SnGe5Se5Te (P2/m)

The starting structure is that of GeSe (Fm-3m), with 1/6 of the Ge replaced by Sn and 1/6 of the Se replaced by Te in one ordered arrangement.

VASP relaxed the cell in r2SCAN, with PBE PAW potentials (Ge_d, Se, Sn_d, Te), a 500 eV cutoff, Gaussian smearing of 0.02 eV. A copy was also relaxed with PBEsol (GPAW) and the machine-learned potential MACE-MPA-0.

Computing times, on virtual CPUs of a shared AMD EPYC server
Method | k-points | One run
r2SCAN (VASP) | 4×6×3 | not given
PBEsol (GPAW) | 4×6×3 | 4.4 min on 2 CPUs
TPSS (VASP) | 4×6×3 | not given
SCAN+rVV10 (VASP) | 4×6×3 | not given
MACE-MPA-0 | n/a | under 1 s on 1 CPU
One run is the wall time to compute the 12-atom cell from scratch, at fixed geometry with those k-points, plus any analysis of its bands, orbitals and charges, which differs between methods.

A machine-learned potential finds that this structure, once disturbed, distorts and gains at least 24 meV per atom. Optical values are for the mean permittivity over polarisations, from direct transitions, broadened by 0.1 eV or more, and lack excitons, local fields and phonons. They have a k-mesh of their own (6×8×4), which can leave them a few per cent off. In tests on known crystals, the index and extinction at 193 nm were typically 0.1 off, and at times 0.6.

Property | r2SCAN | PBEsol | MACE-MPA-0
Formation energy (eV/atom) | −0.144 | −0.241 | −0.220
Volume per atom (Å³) | 23.76 | 22.93 | 24.17
Reflectance at 589 nm (%) | 73.7 | 75.9 | n/a
Refractive index at 589 nm | 4.51 | 3.68 | n/a
Extinction coefficient at 193 nm | 1.30 | 1.67 | n/a
Bulk modulus (GPa) | n/a | n/a | 58

It has no band gap in r2SCAN.

At 0 K, MACE-MPA-0 finds it unstable, with imaginary vibration at the zone centre (down to 73i cm⁻¹).

{"space_group": "P2/m (No. 10)", "abc_angstrom": [7.042, 4.068, 9.955], "angles": [90, 90.09, 90], "sites": [["Ge", "2m", 0.1597, 0, 0.8348], ["Ge", "2n", 0.3306, 0.5, 0.1737], ["Ge", "1g", 0.5, 0, 0.5], ["Se", "1b", 0, 0.5, 0], ["Se", "2m", 0.1773, 0, 0.3308], ["Se", "2n", 0.6579, 0.5, 0.3287], ["Sn", "1f", 0, 0.5, 0.5], ["Te", "1d", 0.5, 0, 0]]}

Sn has 6 Se at 2.92 to 2.95 Å.